Relaxed structures: Ir4Cd

Films of Ir4Cd with (10-11) faces were cut to different thicknesses. Each has the bulk's composition, and bare surfaces. Indices refer to the conventional cell of the ordered crystal (R-3m). On the cubic axes of the simpler crystal in which Cd and Ir aren't told apart, (10-11) is of the type {733}. The in-plane lattice was held at the bulk's, and all atoms relaxed.

Ir4Cd (R-3m), relaxed in PBEsol (Quantum ESPRESSO):
{"group": "R-3m", "cell": {"a": 2.746, "c": 34.015}, "sites": [["Cd", "3a", 0, 0, 0], ["Ir", "6c", 0, 0, 0.1989], ["Ir", "6c", 0, 0, 0.4042]]}

The (10-11) surface of Ir4Cd (R-3m), 4.7 Å film, relaxed in r2SCAN (VASP):
10
Lattice="2.7644 0 0 -1.3822 11.4355 0 0 0 17.2914" pbc="T T F"
Cd 1.382 0.348 6.932
Ir 1.382 9.397 6.894
Ir 1.382 6.936 7.453
Ir 0 4.757 7.601
Ir 0 2.303 8.314
Ir 0 8.631 8.977
Ir 0 6.177 9.69
Ir 1.382 3.997 9.838
Ir 1.382 1.537 10.398
Cd 1.382 10.586 10.359

The (10-11) surface of Ir4Cd (R-3m), 4.7 Å film, relaxed in PBEsol (Quantum ESPRESSO):
10
Lattice="2.7464 0 0 -1.3732 11.366 0 0 0 17.2914" pbc="T T F"
Ir 1.373 9.333 6.905
Cd 1.373 0.327 6.968
Ir 1.373 6.895 7.475
Ir 0 4.722 7.597
Ir 0 2.288 8.298
Ir 0 8.579 8.993
Ir 0 6.146 9.695
Ir 1.373 3.973 9.817
Cd 1.373 10.541 10.324
Ir 1.373 1.535 10.386

The (10-11) surface of Ir4Cd (R-3m), 7.1 Å film, relaxed in r2SCAN (VASP):
15
Lattice="2.7644 0 0 -1.3822 11.4355 0 0 0 19.6646" pbc="T T F"
Cd 1.382 0.266 6.809
Ir 1.382 9.249 7.052
Ir 0 4.807 7.157
Ir 1.382 6.82 8.01
Ir 0 2.31 8.15
Ir 0 8.799 9.217
Ir 1.382 4.32 9.286
Cd 1.382 11.101 9.832
Ir 1.382 1.968 10.448
Ir 0 6.447 10.379
Ir 1.382 8.457 11.515
Ir 0 3.947 11.655
Ir 1.382 5.96 12.508
Ir 0 1.518 12.613
Cd 0 10.501 12.855

The (10-11) surface of Ir4Cd (R-3m), 7.1 Å film, relaxed in PBEsol (Quantum ESPRESSO):
15
Lattice="2.7464 0 0 -1.3732 11.366 0 0 0 19.6646" pbc="T T F"
Cd 1.373 0.254 6.864
Ir 1.373 9.19 7.074
Ir 0 4.776 7.155
Ir 1.373 6.778 8.033
Ir 0 2.31 8.15
Ir 0 8.742 9.236
Ir 1.373 4.304 9.288
Cd 1.373 11.034 9.832
Ir 1.373 1.959 10.429
Ir 0 6.397 10.376
Ir 1.373 8.391 11.515
Ir 0 3.923 11.632
Ir 1.373 5.925 12.509
Ir 0 1.511 12.59
Cd 0 10.448 12.801

The (10-11) surface of Ir4Cd (R-3m), 9.5 Å film, relaxed in r2SCAN (VASP):
20
Lattice="2.7644 0 0 -1.3822 11.4355 0 0 0 22.0378" pbc="T T F"
Cd 1.382 0.476 6.684
Ir 0 5.024 7.13
Ir 1.382 9.453 7.174
Ir 0 2.522 8.074
Ir 1.382 7.009 8.055
Ir 1.382 4.491 9.285
Ir 0 8.915 9.358
Cd 1.382 11.312 9.524
Ir 1.382 2.092 10.397
Ir 0 6.527 10.485
Ir 0 4.073 11.552
Ir 1.382 8.507 11.641
Cd 0 10.723 12.514
Ir 0 1.684 12.68
Ir 1.382 6.108 12.753
Ir 1.382 3.59 13.983
Ir 0 8.078 13.964
Ir 1.382 1.146 14.863
Ir 0 5.575 14.908
Cd 1.382 10.123 15.354

The (10-11) surface of Ir4Cd (R-3m), 9.5 Å film, relaxed in PBEsol (Quantum ESPRESSO):
20
Lattice="2.7464 0 0 -1.3732 11.366 0 0 0 22.0378" pbc="T T F"
Cd 1.373 0.47 6.727
Ir 0 4.993 7.147
Ir 1.373 9.404 7.202
Ir 0 2.512 8.09
Ir 1.373 6.969 8.084
Ir 1.373 4.466 9.299
Ir 0 8.865 9.375
Cd 1.373 11.245 9.535
Ir 1.373 2.081 10.396
Ir 0 6.487 10.48
Ir 0 4.048 11.557
Ir 1.373 8.454 11.642
Cd 0 10.656 12.503
Ir 0 1.67 12.662
Ir 1.373 6.069 12.738
Ir 0 8.023 13.948
Ir 1.373 3.566 13.954
Ir 1.373 1.131 14.836
Ir 0 5.542 14.891
Cd 1.373 10.065 15.31
